Relaxed structures: Cd2AsCl

In Cd2AsCl, every Cd atom was replaced by Cu or Hg. Each began in the structure of Cd2AsCl, and the atoms and the lattice relaxed within its symmetry.

Cu2AsCl (P3m1), unstable to distortion according to a learned potential, relaxed in PBE (GPAW) (doubtful):
{"group": "P3m1", "cell": {"a": 3.509, "c": 7.236}, "sites": [["As", "1b", "1/3", "2/3", 0.8467], ["Cl", "1a", 0, 0, 0.3482], ["Cu", "1a", 0, 0, 0.0246], ["Cu", "1b", "1/3", "2/3", 0.5322]]}

Hg2AsCl (P3m1), held on the lattice of Cd2AsCl, relaxed in PBE (GPAW):
{"group": "P3m1", "cell": {"a": 4.493, "c": 7.051}, "sites": [["As", "1b", "1/3", "2/3", 0.9075], ["Cl", "1a", 0, 0, 0.367], ["Hg", "1a", 0, 0, 0.9327], ["Hg", "1b", "1/3", "2/3", 0.5445]]}
